Relaxed structures: Ir2Cu

Films of Ir2Cu with (101) faces were cut to different thicknesses. Each has the bulk's composition, and bare surfaces. The in-plane lattice was held at the bulk's, and all atoms relaxed.

The (101) surface of Ir2Cu (I4/mcm), 3.5 Å film, relaxed in PBEsol (VASP):
6
Lattice="4.8337 0.0021 0 -0.9653 4.7363 0 0 0 15.507" pbc="T T F"
Cu 3.503 1.264 6.164
Ir 1.234 2.271 7.081
Ir 3.667 3.241 7.691
Ir 1.168 4.657 7.816
Ir 4.565 0.891 8.426
Cu 2.297 1.898 9.343

The (101) surface of Ir2Cu (I4/mcm), 5.3 Å film, relaxed in PBEsol (VASP):
9
Lattice="4.8337 0.0021 0 -0.9653 4.7363 0 0 0 17.272" pbc="T T F"
Cu 2.636 1.607 6.386
Ir 0.168 2.115 7.091
Ir 3.457 4.283 7.084
Ir 1.074 4.355 7.904
Cu 2.661 2.276 8.636
Ir 0.182 1.134 9.368
Ir -0.365 3.455 10.188
Ir 2.037 4.537 10.181
Cu 2.011 2.117 10.886

The (101) surface of Ir2Cu (I4/mcm), 7.1 Å film, relaxed in PBEsol (VASP):
12
Lattice="4.8337 0.0021 0 -0.9653 4.7363 0 0 0 19.0371" pbc="T T F"
Cu 1.008 4.725 6.332
Ir 0.048 2.137 6.874
Ir 3.519 4.313 7.323
Cu 2.585 1.772 7.866
Ir 1.133 3.814 8.652
Ir 0.33 1.301 9.217
Ir 3.535 3.44 9.82
Ir 2.733 0.927 10.385
Cu 1.281 2.969 11.171
Ir 0.347 0.428 11.714
Ir 3.817 2.604 12.164
Cu 2.857 0.015 12.705

The (101) surface of Ir2Cu (I4/mcm), 8.8 Å film, relaxed in PBEsol (VASP):
15
Lattice="4.8337 0.0021 0 -0.9653 4.7363 0 0 0 20.8022" pbc="T T F"
Cu 2.851 1.652 6.239
Ir 3.497 4.222 6.844
Ir 0.375 2.078 7.068
Ir 1.112 4.413 7.61
Cu 2.838 2.397 8.518
Ir 0.134 0.707 9.129
Ir 2.59 0.275 10.046
Cu 1.264 2.538 10.401
Ir 3.614 3.387 10.756
Ir 4.53 1.067 11.674
Cu 0.81 4.052 12.285
Ir 3.131 2.764 13.192
Ir 0.991 1.576 13.735
Ir 3.432 0.327 13.959
Cu 0.078 3.916 14.563
